Relaxed structures: GaAl5N6

The amount of Sn in GaAl5N6 was varied, by putting it in place of one Al atom (site 5 of 5) in cells of 36, 24 and 12 atoms. In each cell the atoms and the lattice relaxed.

GaAl5N6 (Cm), relaxed in LDA (VASP):
{"group": "Cm", "cell": {"a": 11.338, "b": 3.105, "c": 7.335, "beta": 104.59}, "sites": [["Al", "2a", 0.0556, 0.5, 0.1122], ["Al", "2a", 0.2239, 0, 0.4428], ["Al", "2a", 0.2783, 0, 0.0564], ["Al", "2a", 0.388, 0.5, 0.7778], ["Al", "2a", 0.4443, 0.5, 0.3876], ["Ga", "2a", 0.1104, 0.5, 0.7225], ["N", "2a", 0.0957, 0, 0.5644], ["N", "2a", 0.151, 0, 0.1815], ["N", "2a", 0.2644, 0.5, 0.9085], ["N", "2a", 0.3186, 0.5, 0.5156], ["N", "2a", 0.4287, 0, 0.2384], ["N", "2a", 0.4812, 0, 0.8521]]}

Sn substituting for Al (site 5 of 5) in GaAl5N6 (Cm), 6.67% Sn, spin-polarized, relaxed in LDA (VASP):
36
Lattice="-1.8842 0 7.1982 -5.7281 -4.6867 0.0292 5.7281 -4.6867 -0.0292" pbc="T T T"
N 2.78 -6.249 0.464
N 2.506 -3.131 0.634
N -3.222 -4.68 0.663
N -0.18 -7.929 1.034
N -0.18 -4.568 1.034
N -0.03 -1.562 1.057
Sn 0.945 -6.249 1.626
Al -4.86 -4.705 1.616
Al 0.868 -3.106 1.587
Ga -1.841 -7.83 2.015
Ga -1.841 -4.668 2.015
Ga -1.725 -1.562 1.987
N -1.921 -6.249 3.15
N 3.797 -4.704 3.11
N -1.931 -3.108 3.139
N -4.575 -4.685 3.503
N 1.153 -3.126 3.474
N 1.155 -6.249 3.763
Al -3.625 -6.249 4.026
Al 2.13 -4.671 4.015
Al -3.598 -3.141 4.044
Al -6.259 -4.691 4.436
Al -0.531 -3.12 4.407
Al -0.559 -6.249 4.483
N -0.638 -7.832 5.502
N -0.638 -4.666 5.502
N -0.629 -1.562 5.477
N 2.488 -4.657 5.843
N -3.28 -6.249 5.9
N -3.24 -3.154 5.872
Al -2.317 -7.82 6.376
Al -2.317 -4.678 6.376
Al -2.333 -1.562 6.398
Al 0.818 -4.652 6.714
Al -4.91 -3.159 6.743
Al -4.981 -6.249 6.806

Sn substituting for Al (site 5 of 5) in GaAl5N6 (Cm), 10% Sn, relaxed in LDA (VASP):
24
Lattice="-5.7535 1.541 0.0346 0.0278 6.2659 0.0104 1.8843 -3.1365 -7.2386" pbc="T T T"
N -1.109 -1.545 -6.696
N -1.355 1.569 -6.578
N -4.106 2.924 -6.203
N -3.942 0.019 -6.136
Al -2.988 1.543 -5.608
Sn -2.9 4.56 -5.562
Ga 0.13 -1.553 -5.213
Ga 0.027 1.534 -5.219
N -0.064 -0.01 -4.052
N -0.003 3.126 -4.088
N -2.704 1.561 -3.712
N -2.677 4.723 -3.437
Al -1.708 3.116 -3.2
Al -1.729 0.023 -3.136
Al -4.39 1.562 -2.762
Al -4.407 4.689 -2.7
N -4.496 3.108 -1.668
N -4.475 6.275 -1.662
N -1.355 3.122 -1.363
N -1.366 0.004 -1.293
Al -0.426 4.678 -0.855
Al -0.434 1.574 -0.795
Al -3.033 3.169 -0.456
Al -3.027 6.249 -0.427

Sn substituting for Al (site 5 of 5) in GaAl5N6 (Cm), 20% Sn, relaxed in LDA (VASP):
12
Lattice="0 -3.1387 0 -5.8432 1.5693 0.0772 1.9822 0 -7.4042" pbc="T T T"
N -1.11 -1.569 -6.894
N -4.11 0 -6.301
Sn -2.879 -1.569 -5.649
Ga 0.092 -1.569 -5.344
N -0.028 0 -4.165
N -2.757 -1.569 -3.461
Al -1.724 0 -3.2
Al -4.497 -1.569 -2.72
N -4.596 0 -1.655
N -1.342 0 -1.369
Al -0.447 -1.569 -0.861
Al -3.05 0 -0.528
